Relaxed structures: Ba2TiSnO6

Biaxial strain was applied to Ba2TiSnO6 in the (001) plane. Positive strain is tensile. The atoms and the rest of the lattice relaxed, so that the only stress is the imposed one.

Ba2TiSnO6 (P4/mmm), unstable to distortion according to a learned potential, relaxed in r2SCAN+rVV10 (VASP):
{"group": "P4/mmm", "cell": {"a": 4.062, "c": 8.091}, "sites": [["Ba", "2h", 0.5, 0.5, 0.2571], ["O", "2e", 0, 0.5, 0.5], ["O", "2f", 0, 0.5, 0], ["O", "2g", 0, 0, 0.2588], ["Sn", "1a", 0, 0, 0], ["Ti", "1b", 0, 0, 0.5]]}

Ba2TiSnO6 (P4/mmm), +1% biaxial strain in the (001) plane, relaxed in r2SCAN (VASP):
{"group": "P4/mmm", "cell": {"a": 4.115, "c": 8.061}, "sites": [["Ba", "2h", 0.5, 0.5, 0.2573], ["O", "2e", 0, 0.5, 0.5], ["O", "2f", 0, 0.5, 0], ["O", "2g", 0, 0, 0.2589], ["Sn", "1a", 0, 0, 0], ["Ti", "1b", 0, 0, 0.5]]}

Ba2TiSnO6 (P4/mmm), +2% biaxial strain in the (001) plane, relaxed in r2SCAN (VASP):
{"group": "P4/mmm", "cell": {"a": 4.156, "c": 8.012}, "sites": [["Ba", "2h", 0.5, 0.5, 0.2574], ["O", "2e", 0, 0.5, 0.5], ["O", "2f", 0, 0.5, 0], ["O", "2g", 0, 0, 0.2588], ["Sn", "1a", 0, 0, 0], ["Ti", "1b", 0, 0, 0.5]]}

Ba2TiSnO6 (P4/mmm), +2% biaxial strain in the (001) plane, relaxed in PBEsol (Quantum ESPRESSO):
{"group": "P4/mmm", "cell": {"a": 4.143, "c": 7.985}, "sites": [["Ba", "2h", 0.5, 0.5, 0.2579], ["O", "2e", 0, 0.5, 0.5], ["O", "2f", 0, 0.5, 0], ["O", "2g", 0, 0, 0.2595], ["Sn", "1a", 0, 0, 0], ["Ti", "1b", 0, 0, 0.5]]}

Ba2TiSnO6 (P4/mmm), +3% biaxial strain in the (001) plane, relaxed in r2SCAN (VASP):
{"group": "P4/mmm", "cell": {"a": 4.196, "c": 7.966}, "sites": [["Ba", "2h", 0.5, 0.5, 0.2574], ["O", "2e", 0, 0.5, 0.5], ["O", "2f", 0, 0.5, 0], ["O", "2g", 0, 0, 0.2588], ["Sn", "1a", 0, 0, 0], ["Ti", "1b", 0, 0, 0.5]]}

Ba2TiSnO6 (P4/mmm), +3% biaxial strain in the (001) plane, relaxed in r2SCAN+rVV10 (VASP):
{"group": "P4/mmm", "cell": {"a": 4.184, "c": 7.946}, "sites": [["Ba", "2h", 0.5, 0.5, 0.2572], ["O", "2e", 0, 0.5, 0.5], ["O", "2f", 0, 0.5, 0], ["O", "2g", 0, 0, 0.2588], ["Sn", "1a", 0, 0, 0], ["Ti", "1b", 0, 0, 0.5]]}

Ba2TiSnO6 (P4/mmm), +3% biaxial strain in the (001) plane, other dimensions held, relaxed in r2SCAN (VASP):
{"group": "P4/mmm", "cell": {"a": 4.196, "c": 8.114}, "sites": [["Ba", "2h", 0.5, 0.5, 0.2578], ["O", "2e", 0, 0.5, 0.5], ["O", "2f", 0, 0.5, 0], ["O", "2g", 0, 0, 0.2592], ["Sn", "1a", 0, 0, 0], ["Ti", "1b", 0, 0, 0.5]]}
